Relaxed structures: Ag2HgSnS2Se2

Biaxial strain was applied to Ag2HgSnS2Se2 in the (001) plane. Positive strain is tensile. Indices refer to the conventional cell of the ordered crystal (Fmm2). On the tetragonal axes of the simpler crystal in which S and Se aren't told apart, (001) is of the type {001}. The atoms and the rest of the lattice relaxed, so that the only stress is the imposed one.

Ag2HgSnS2Se2 (Fmm2), relaxed in rVV10 (VASP):
{"group": "Fmm2", "cell": {"a": 8.37, "b": 8.634, "c": 12.196}, "sites": [["Ag", "8b", 0.25, 0.25, 0.0014], ["Hg", "4a", 0, 0, 0.2352], ["S", "8d", 0.2371, 0, 0.6109], ["Se", "8c", 0, 0.2411, 0.8633], ["Sn", "4a", 0, 0, 0.7342]]}

Ag2HgSnS2Se2 (Fmm2), relaxed in BEEF-vdW (VASP):
{"group": "Fmm2", "cell": {"a": 8.423, "b": 8.651, "c": 12.351}, "sites": [["Ag", "8b", 0.25, 0.25, 0.4997], ["Hg", "4a", 0, 0, 0.7631], ["S", "8d", 0.2353, 0, 0.3862], ["Se", "8c", 0, 0.2386, 0.1388], ["Sn", "4a", 0, 0, 0.2668]]}

Ag2HgSnS2Se2 (Fmm2), -2.4% biaxial strain in the (001) plane, relaxed in r2SCAN (our DFT code):
{"group": "Fmm2", "cell": {"a": 8.03, "b": 8.254, "c": 12.556}, "sites": [["Ag", "8b", 0.25, 0.25, 0.0004], ["Hg", "4a", 0, 0, 0.7658], ["S", "8d", 0.2375, 0, 0.3851], ["Se", "8c", 0, 0.2419, 0.1391], ["Sn", "4a", 0, 0, 0.2645]]}

Ag2HgSnS2Se2 (Fmm2), -2.4% biaxial strain in the (001) plane, relaxed in PBEsol (our DFT code):
{"group": "Fmm2", "cell": {"a": 7.977, "b": 8.203, "c": 12.326}, "sites": [["Ag", "8b", 0.25, 0.25, 0.4998], ["Hg", "4a", 0, 0, 0.7669], ["S", "8d", 0.2395, 0, 0.3881], ["Se", "8c", 0, 0.2447, 0.1363], ["Sn", "4a", 0, 0, 0.2641]]}

Ag2HgSnS2Se2 (Fmm2), -2.4% biaxial strain in the (001) plane, relaxed in rVV10 (VASP):
{"group": "Fmm2", "cell": {"a": 8.17, "b": 8.426, "c": 12.634}, "sites": [["Ag", "8b", 0.25, 0.25, 0.4996], ["Hg", "4a", 0, 0, 0.7656], ["S", "8d", 0.2376, 0, 0.3877], ["Se", "8c", 0, 0.2421, 0.1372], ["Sn", "4a", 0, 0, 0.265]]}

Ag2HgSnS2Se2 (Fmm2), -2.4% biaxial strain in the (001) plane, relaxed in BEEF-vdW (VASP):
{"group": "Fmm2", "cell": {"a": 8.225, "b": 8.444, "c": 12.758}, "sites": [["Ag", "8b", 0.25, 0.25, 0.0005], ["Hg", "4a", 0, 0, 0.7644], ["S", "8d", 0.236, 0, 0.3849], ["Se", "8c", 0, 0.2399, 0.1392], ["Sn", "4a", 0, 0, 0.2657]]}

Ag2HgSnS2Se2 (Fmm2), -2.4% biaxial strain in the (001) plane, relaxed in HSE06 (VASP):
{"group": "Fmm2", "cell": {"a": 8.029, "b": 8.234, "c": 12.644}, "sites": [["Ag", "8b", 0.25, 0.25, 0.0011], ["Hg", "4a", 0, 0, 0.7654], ["S", "8d", 0.2369, 0, 0.383], ["Se", "8c", 0, 0.2413, 0.1406], ["Sn", "4a", 0, 0, 0.2646]]}

Ag2HgSnS2Se2 (Fmm2), -2.4% biaxial strain in the (001) plane, relaxed in LDA (CP2K):
{"group": "Fmm2", "cell": {"a": 7.914, "b": 8.125, "c": 12.2}, "sites": [["Ag", "8b", 0.25, 0.25, 0.4999], ["Hg", "4a", 0, 0, 0.2331], ["S", "8d", 0.2389, 0, 0.6119], ["Se", "8c", 0, 0.2442, 0.864], ["Sn", "4a", 0, 0, 0.7361]]}

Ag2HgSnS2Se2 (Fmm2), -1.2% biaxial strain in the (001) plane, relaxed in r2SCAN (our DFT code):
{"group": "Fmm2", "cell": {"a": 8.129, "b": 8.355, "c": 12.349}, "sites": [["Ag", "8b", 0.25, 0.25, 0.5], ["Hg", "4a", 0, 0, 0.7654], ["S", "8d", 0.2372, 0, 0.3857], ["Se", "8c", 0, 0.2414, 0.1389], ["Sn", "4a", 0, 0, 0.2649]]}

Ag2HgSnS2Se2 (Fmm2), -1.2% biaxial strain in the (001) plane, relaxed in PBEsol (our DFT code):
{"group": "Fmm2", "cell": {"a": 8.075, "b": 8.303, "c": 12.117}, "sites": [["Ag", "8b", 0.25, 0.25, 0.4994], ["Hg", "4a", 0, 0, 0.7666], ["S", "8d", 0.2394, 0, 0.3887], ["Se", "8c", 0, 0.2441, 0.1361], ["Sn", "4a", 0, 0, 0.2645]]}

Ag2HgSnS2Se2 (Fmm2), -1.2% biaxial strain in the (001) plane, relaxed in rVV10 (VASP):
{"group": "Fmm2", "cell": {"a": 8.27, "b": 8.53, "c": 12.416}, "sites": [["Ag", "8b", 0.25, 0.25, 0.4991], ["Hg", "4a", 0, 0, 0.7653], ["S", "8d", 0.2373, 0, 0.3883], ["Se", "8c", 0, 0.2415, 0.1369], ["Sn", "4a", 0, 0, 0.2654]]}

Ag2HgSnS2Se2 (Fmm2), -1.2% biaxial strain in the (001) plane, relaxed in BEEF-vdW (VASP):
{"group": "Fmm2", "cell": {"a": 8.326, "b": 8.548, "c": 12.554}, "sites": [["Ag", "8b", 0.25, 0.25, 0.0001], ["Hg", "4a", 0, 0, 0.7637], ["S", "8d", 0.2356, 0, 0.3856], ["Se", "8c", 0, 0.2392, 0.139], ["Sn", "4a", 0, 0, 0.2663]]}

Ag2HgSnS2Se2 (Fmm2), -1.2% biaxial strain in the (001) plane, relaxed in HSE06 (VASP):
{"group": "Fmm2", "cell": {"a": 8.127, "b": 8.335, "c": 12.446}, "sites": [["Ag", "8b", 0.25, 0.25, 0.0008], ["Hg", "4a", 0, 0, 0.7649], ["S", "8d", 0.2368, 0, 0.3834], ["Se", "8c", 0, 0.2407, 0.1405], ["Sn", "4a", 0, 0, 0.2651]]}

Ag2HgSnS2Se2 (Fmm2), -1.2% biaxial strain in the (001) plane, relaxed in LDA (CP2K):
{"group": "Fmm2", "cell": {"a": 8.011, "b": 8.225, "c": 11.995}, "sites": [["Ag", "8b", 0.25, 0.25, 0.4998], ["Hg", "4a", 0, 0, 0.7668], ["S", "8d", 0.2387, 0, 0.3887], ["Se", "8c", 0, 0.2438, 0.1358], ["Sn", "4a", 0, 0, 0.2641]]}

Ag2HgSnS2Se2 (Fmm2), +1.2% biaxial strain in the (001) plane, relaxed in r2SCAN (our DFT code):
{"group": "Fmm2", "cell": {"a": 8.326, "b": 8.558, "c": 11.923}, "sites": [["Ag", "8b", 0.25, 0.25, 0.001], ["Hg", "4a", 0, 0, 0.2354], ["S", "8d", 0.2367, 0, 0.6131], ["Se", "8c", 0, 0.2404, 0.8615], ["Sn", "4a", 0, 0, 0.7342]]}

Ag2HgSnS2Se2 (Fmm2), +1.2% biaxial strain in the (001) plane, relaxed in PBEsol (our DFT code):
{"group": "Fmm2", "cell": {"a": 8.271, "b": 8.505, "c": 11.691}, "sites": [["Ag", "8b", 0.25, 0.25, 0.0015], ["Hg", "4a", 0, 0, 0.234], ["S", "8d", 0.239, 0, 0.61], ["Se", "8c", 0, 0.2433, 0.8645], ["Sn", "4a", 0, 0, 0.7347]]}

Ag2HgSnS2Se2 (Fmm2), +1.2% biaxial strain in the (001) plane, relaxed in rVV10 (VASP):
{"group": "Fmm2", "cell": {"a": 8.471, "b": 8.737, "c": 11.969}, "sites": [["Ag", "8b", 0.25, 0.25, 0.4981], ["Hg", "4a", 0, 0, 0.7644], ["S", "8d", 0.2367, 0, 0.3899], ["Se", "8c", 0, 0.2406, 0.1364], ["Sn", "4a", 0, 0, 0.2663]]}

Ag2HgSnS2Se2 (Fmm2), +1.2% biaxial strain in the (001) plane, relaxed in BEEF-vdW (VASP):
{"group": "Fmm2", "cell": {"a": 8.528, "b": 8.756, "c": 12.137}, "sites": [["Ag", "8b", 0.25, 0.25, 0.0007], ["Hg", "4a", 0, 0, 0.2381], ["S", "8d", 0.2348, 0, 0.613], ["Se", "8c", 0, 0.2379, 0.8614], ["Sn", "4a", 0, 0, 0.7324]]}

Ag2HgSnS2Se2 (Fmm2), +1.2% biaxial strain in the (001) plane, relaxed in HSE06 (VASP):
{"group": "Fmm2", "cell": {"a": 8.325, "b": 8.538, "c": 12.046}, "sites": [["Ag", "8b", 0.25, 0.25, 0.0002], ["Hg", "4a", 0, 0, 0.7641], ["S", "8d", 0.2361, 0, 0.3844], ["Se", "8c", 0, 0.2398, 0.1401], ["Sn", "4a", 0, 0, 0.2658]]}

Ag2HgSnS2Se2 (Fmm2), +1.2% biaxial strain in the (001) plane, relaxed in LDA (CP2K):
{"group": "Fmm2", "cell": {"a": 8.206, "b": 8.425, "c": 11.577}, "sites": [["Ag", "8b", 0.25, 0.25, 0.499], ["Hg", "4a", 0, 0, 0.7663], ["S", "8d", 0.2383, 0, 0.3899], ["Se", "8c", 0, 0.2429, 0.1352], ["Sn", "4a", 0, 0, 0.2648]]}

Ag2HgSnS2Se2 (Fmm2), +2.4% biaxial strain in the (001) plane, relaxed in r2SCAN (our DFT code):
{"group": "Fmm2", "cell": {"a": 8.425, "b": 8.66, "c": 11.705}, "sites": [["Ag", "8b", 0.25, 0.25, 0.0015], ["Hg", "4a", 0, 0, 0.2361], ["S", "8d", 0.2364, 0, 0.6123], ["Se", "8c", 0, 0.2399, 0.8617], ["Sn", "4a", 0, 0, 0.7336]]}

Ag2HgSnS2Se2 (Fmm2), +2.4% biaxial strain in the (001) plane, relaxed in PBEsol (our DFT code):
{"group": "Fmm2", "cell": {"a": 8.369, "b": 8.606, "c": 11.473}, "sites": [["Ag", "8b", 0.25, 0.25, 0.4981], ["Hg", "4a", 0, 0, 0.7657], ["S", "8d", 0.2387, 0, 0.3907], ["Se", "8c", 0, 0.2429, 0.1352], ["Sn", "4a", 0, 0, 0.2656]]}

Ag2HgSnS2Se2 (Fmm2), +2.4% biaxial strain in the (001) plane, relaxed in rVV10 (VASP):
{"group": "Fmm2", "cell": {"a": 8.572, "b": 8.841, "c": 11.739}, "sites": [["Ag", "8b", 0.25, 0.25, 0.4976], ["Hg", "4a", 0, 0, 0.7638], ["S", "8d", 0.2363, 0, 0.3907], ["Se", "8c", 0, 0.2401, 0.1361], ["Sn", "4a", 0, 0, 0.2667]]}

Ag2HgSnS2Se2 (Fmm2), +2.4% biaxial strain in the (001) plane, relaxed in BEEF-vdW (VASP):
{"group": "Fmm2", "cell": {"a": 8.629, "b": 8.86, "c": 11.924}, "sites": [["Ag", "8b", 0.25, 0.25, 0.4989], ["Hg", "4a", 0, 0, 0.7611], ["S", "8d", 0.2342, 0, 0.3878], ["Se", "8c", 0, 0.2374, 0.1383], ["Sn", "4a", 0, 0, 0.2682]]}

Ag2HgSnS2Se2 (Fmm2), +2.4% biaxial strain in the (001) plane, relaxed in HSE06 (VASP):
{"group": "Fmm2", "cell": {"a": 8.424, "b": 8.639, "c": 11.842}, "sites": [["Ag", "8b", 0.25, 0.25, 0.0001], ["Hg", "4a", 0, 0, 0.2363], ["S", "8d", 0.2356, 0, 0.6151], ["Se", "8c", 0, 0.2394, 0.86], ["Sn", "4a", 0, 0, 0.7338]]}

Ag2HgSnS2Se2 (Fmm2), +2.4% biaxial strain in the (001) plane, relaxed in LDA (CP2K):
{"group": "Fmm2", "cell": {"a": 8.303, "b": 8.524, "c": 11.362}, "sites": [["Ag", "8b", 0.25, 0.25, 0.4987], ["Hg", "4a", 0, 0, 0.766], ["S", "8d", 0.2381, 0, 0.3906], ["Se", "8c", 0, 0.2425, 0.1348], ["Sn", "4a", 0, 0, 0.2651]]}

Ag2HgSnS2Se2 (Fmm2), +2.4% biaxial strain in the (001) plane, other dimensions held, relaxed in r2SCAN (our DFT code):
{"group": "Fmm2", "cell": {"a": 8.425, "b": 8.66, "c": 12.138}, "sites": [["Ag", "8b", 0.25, 0.25, 0.0006], ["Hg", "4a", 0, 0, 0.237], ["S", "8d", 0.2359, 0, 0.6141], ["Se", "8c", 0, 0.239, 0.8605], ["Sn", "4a", 0, 0, 0.7335]]}

Ag2HgSnS2Se2 (Fmm2), +2.4% biaxial strain in the (001) plane, other dimensions held, relaxed in PBEsol (our DFT code):
{"group": "Fmm2", "cell": {"a": 8.369, "b": 8.606, "c": 11.905}, "sites": [["Ag", "8b", 0.25, 0.25, 0.4989], ["Hg", "4a", 0, 0, 0.7647], ["S", "8d", 0.2383, 0, 0.3892], ["Se", "8c", 0, 0.242, 0.1363], ["Sn", "4a", 0, 0, 0.2659]]}

Ag2HgSnS2Se2 (Fmm2), +2.4% biaxial strain in the (001) plane, other dimensions held, relaxed in rVV10 (VASP):
{"group": "Fmm2", "cell": {"a": 8.572, "b": 8.841, "c": 12.195}, "sites": [["Ag", "8b", 0.25, 0.25, 0.4985], ["Hg", "4a", 0, 0, 0.7629], ["S", "8d", 0.2359, 0, 0.389], ["Se", "8c", 0, 0.2393, 0.1372], ["Sn", "4a", 0, 0, 0.267]]}

Ag2HgSnS2Se2 (Fmm2), +2.4% biaxial strain in the (001) plane, other dimensions held, relaxed in BEEF-vdW (VASP):
{"group": "Fmm2", "cell": {"a": 8.629, "b": 8.86, "c": 12.347}, "sites": [["Ag", "8b", 0.25, 0.25, 0.4995], ["Hg", "4a", 0, 0, 0.7598], ["S", "8d", 0.2338, 0, 0.3862], ["Se", "8c", 0, 0.2363, 0.1398], ["Sn", "4a", 0, 0, 0.2686]]}

Ag2HgSnS2Se2 (Fmm2), +2.4% biaxial strain in the (001) plane, other dimensions held, relaxed in HSE06 (VASP):
{"group": "Fmm2", "cell": {"a": 8.424, "b": 8.639, "c": 12.246}, "sites": [["Ag", "8b", 0.25, 0.25, 0.4996], ["Hg", "4a", 0, 0, 0.2375], ["S", "8d", 0.2353, 0, 0.6168], ["Se", "8c", 0, 0.2385, 0.8585], ["Sn", "4a", 0, 0, 0.7334]]}

Ag2HgSnS2Se2 (Fmm2), +2.4% biaxial strain in the (001) plane, other dimensions held, relaxed in LDA (CP2K):
{"group": "Fmm2", "cell": {"a": 8.303, "b": 8.524, "c": 11.786}, "sites": [["Ag", "8b", 0.25, 0.25, 0.4994], ["Hg", "4a", 0, 0, 0.7651], ["S", "8d", 0.2379, 0, 0.3893], ["Se", "8c", 0, 0.2418, 0.1357], ["Sn", "4a", 0, 0, 0.2655]]}
